Relaxed structures: V2W2MoC3N2

The amount of S in V2W2MoC3N2 was varied, by putting it in place of one C atom (next to 2 Mo, 1 V and 3 W) in cells of 30 and 20 atoms. In each cell the atoms and the lattice relaxed.

V2W2MoC3N2 (Cm), relaxed in r2SCAN:
{"group": "Cm", "cell": {"a": 12.118, "b": 2.857, "c": 5.634, "beta": 95.22}, "sites": [["C", "2a", 0.1341, 0, 0.5323], ["C", "2a", 0.3319, 0, 0.3276], ["C", "2a", 0.4337, 0.5, 0.7366], ["Mo", "2a", 0.0007, 0.5, 0.4955], ["N", "2a", 0.034, 0.5, 0.1317], ["N", "2a", 0.2331, 0.5, 0.9381], ["V", "2a", 0.202, 0.5, 0.2995], ["V", "2a", 0.3979, 0.5, 0.1033], ["W", "2a", 0.0989, 0, 0.9043], ["W", "2a", 0.3004, 0, 0.6976]]}

V2W2MoC3N2 (Cm), relaxed in PBEsol:
{"group": "Cm", "cell": {"a": 12.066, "b": 2.839, "c": 5.605, "beta": 95.28}, "sites": [["C", "2a", 0.1341, 0, 0.5313], ["C", "2a", 0.3318, 0, 0.3274], ["C", "2a", 0.4338, 0.5, 0.7367], ["Mo", "2a", 0.0006, 0.5, 0.4953], ["N", "2a", 0.0335, 0.5, 0.1321], ["N", "2a", 0.2336, 0.5, 0.9391], ["V", "2a", 0.2017, 0.5, 0.2991], ["V", "2a", 0.3982, 0.5, 0.1029], ["W", "2a", 0.0991, 0, 0.9045], ["W", "2a", 0.3003, 0, 0.6981]]}

S substituting for C (next to 2 Mo, 1 V and 3 W) in V2W2MoC3N2 (Cm), 11.1% S, relaxed in r2SCAN:
30
Lattice="0.5944 -2.8828 -5.6468 6.1245 4.3245 0.1041 6.1248 -4.325 0.1048" pbc="T T T"
V 5.408 -1.442 -4.981
V 5.377 -4.333 -4.89
V 11.529 -2.877 -4.885
N 7.096 -5.767 -4.77
N 7.093 -2.885 -4.784
N 7.062 0.002 -4.814
V 2.898 -1.447 -3.903
V 9.021 -2.867 -3.811
V 9.007 -0.01 -3.826
C 4.463 -2.897 -3.719
C 4.471 0.021 -3.731
C 10.59 -1.447 -3.615
Mo 6.464 -2.933 -2.784
Mo 0.311 -1.444 -2.843
Mo 6.458 0.052 -2.796
C 8.037 -4.333 -2.518
C 8.048 -1.44 -2.504
C 8.035 1.448 -2.527
W 3.788 -2.953 -1.675
W 3.789 0.071 -1.677
W 9.99 -1.441 -1.543
C 5.463 -4.334 -1.409
S 5.453 -1.44 -1.366
C 5.462 1.452 -1.411
W 1.259 0.002 -0.522
W 7.382 1.439 -0.423
N 2.857 -1.445 -0.307
W 7.489 -1.443 -0.346
N 2.906 1.441 -0.286
N 9.027 0.002 -0.186

S substituting for C (next to 2 Mo, 1 V and 3 W) in V2W2MoC3N2 (Cm), 11.1% S, relaxed in PBEsol:
30
Lattice="0.5962 -2.8656 -5.6155 6.0972 4.2986 0.0988 6.0975 -4.2991 0.0993" pbc="T T T"
V 5.393 -1.436 -4.958
V 5.363 -4.307 -4.872
V 11.486 -2.858 -4.869
N 7.057 -2.867 -4.762
N 7.03 0.002 -4.792
N 7.058 -5.733 -4.747
V 2.886 -1.438 -3.885
V 8.981 -2.85 -3.797
V 8.968 -0.01 -3.813
C 4.445 -2.878 -3.703
C 4.453 0.02 -3.715
C 10.544 -1.439 -3.603
Mo 6.435 -2.915 -2.774
Mo 6.43 0.051 -2.787
Mo 6.407 -5.734 -2.729
C 8.003 -4.308 -2.516
C 8.013 -1.431 -2.501
C 8.001 1.44 -2.525
W 3.772 -2.934 -1.664
W 3.773 0.069 -1.666
W 9.945 -1.433 -1.538
C 5.44 -4.307 -1.406
S 5.433 -1.432 -1.364
C 5.439 1.442 -1.407
W 1.256 0.003 -0.519
W 7.352 1.43 -0.426
N 2.853 -1.436 -0.304
W 7.457 -1.435 -0.348
N 2.899 1.432 -0.279
N 8.993 0.002 -0.184

S substituting for C (next to 2 Mo, 1 V and 3 W) in V2W2MoC3N2 (Cm), 16.7% S, relaxed in r2SCAN:
20
Lattice="0.0002 -5.7951 -0.0014 6.1582 1.4486 0.1089 -0.594 -2.8962 5.666" pbc="T T T"
V 4.839 -4.348 0.671
N 0.387 -4.351 0.759
N 0.382 -1.445 0.755
V 4.802 -1.446 0.755
V 2.318 -4.356 1.749
V 2.305 -1.438 1.727
C 3.895 -2.893 1.931
C 3.892 -0.003 1.933
Mo -0.255 -4.305 2.764
Mo -0.257 -1.49 2.762
C 1.322 -5.797 3.036
C 1.332 -2.895 3.029
W 3.219 -5.855 3.98
W 3.215 -2.838 3.984
C 4.892 -1.449 4.245
S 4.889 -4.346 4.304
W 0.671 -2.897 5.138
W 0.772 -5.793 5.213
N 2.312 -7.257 5.377
N 2.301 -4.326 5.368

S substituting for C (next to 2 Mo, 1 V and 3 W) in V2W2MoC3N2 (Cm), 16.7% S, relaxed in PBEsol:
20
Lattice="0.0002 -5.7597 -0.0012 6.1302 1.4397 0.1027 -0.5964 -2.8787 5.6341" pbc="T T T"
V 4.821 -4.322 0.661
V 4.787 -1.438 0.742
N 0.374 -4.325 0.754
N 0.371 -1.436 0.751
V 2.303 -4.329 1.736
V 2.291 -1.429 1.714
C 3.873 -2.878 1.916
C 3.872 -0.001 1.918
Mo -0.259 -4.278 2.747
Mo -0.261 -1.481 2.745
C 1.312 -5.761 3.012
C 1.325 -2.877 3.004
W 3.2 -5.818 3.96
W 3.197 -2.822 3.964
C 4.866 -1.44 4.216
S 4.867 -4.32 4.272
W 0.665 -2.879 5.108
W 0.765 -5.758 5.184
N 2.294 -4.299 5.34
N 2.302 -7.214 5.354
